Cs2KSnOF5 (I4mm)

Cs2KSnOF5 was built from Cs2KZrOF5 (I4mm) by replacing Zr by Sn.

How was it computed?
We optimised the atoms and lattice with plane-wave HSE06 in VASP, keeping the symmetry. For comparison we relaxed it with r2SCAN (VASP) and the machine-learned potential SevenNet-l3i5+D3(BJ).

Computing times, on virtual CPUs of a shared Intel Xeon server
Method | k-points | One run
HSE06 (VASP) | 2×2×2 | not given
r2SCAN (VASP) | 6×6×6 | not given
MS2 (GPAW) | 6×6×6 | 6.5 min on 8 CPUs
mTASK (VASP) | 6×6×6 | not given
SevenNet-l3i5+D3(BJ) | n/a | under 1 s on 1 CPU
One run is the wall time to compute the 10-atom cell from scratch, at fixed geometry with those k-points, plus any analysis of its bands, orbitals and charges, which differs between methods. Semilocal runs correct the energies, forces and stresses of HSE06 (VASP) for a coarse k-mesh, and a single run's time leaves them out.

The HSE06 k-mesh is coarse, which can put its gap about 0.1 eV off.

Where are the atoms?
{"space_group": "I4mm (No. 107)", "abc_angstrom": [6.575, 6.575, 9.343], "angles": [90, 90, 90], "sites": [["O", "2a", 0, 0, 0.9684], ["F", "2a", 0, 0, 0.548], ["F", "8c", 0.2812, 0.2812, 0.2387], ["K", "2a", 0, 0, 0.2401], ["Sn", "2a", 0, 0, 0.7654], ["Cs", "4b", 0, 0.5, 0.0021]]}

K has 5 F at 2.61 to 2.88 and 1 O at 2.54 Å; Sn has 5 F at 2.03 to 2.05 and 1 O at 1.90 Å.

What does the calculation predict?
Property | Method and value
Band gap (eV) | HSE06 gives 4.71, r2SCAN gives 3.64
Formation energy (eV/atom) | HSE06 gives −2.622, r2SCAN gives −2.783, SevenNet-l3i5+D3(BJ) gives −2.647
Volume per atom (Å³) | HSE06 gives 20.19, r2SCAN gives 19.62, SevenNet-l3i5+D3(BJ) gives 20.00
Bulk modulus (GPa) | HSE06 gives 29, r2SCAN gives 36, SevenNet-l3i5+D3(BJ) gives 30
Harmonic-mean electron mass (m_e) | r2SCAN gives 0.562
Shear modulus (GPa) | HSE06 gives 16, r2SCAN gives 19, SevenNet-l3i5+D3(BJ) gives 16

In HSE06 the gap is direct; the valence edge is mainly O p.

What is known of its stability?
At 0 K, PBEsol in the program VASP finds no imaginary vibration at the zone centre.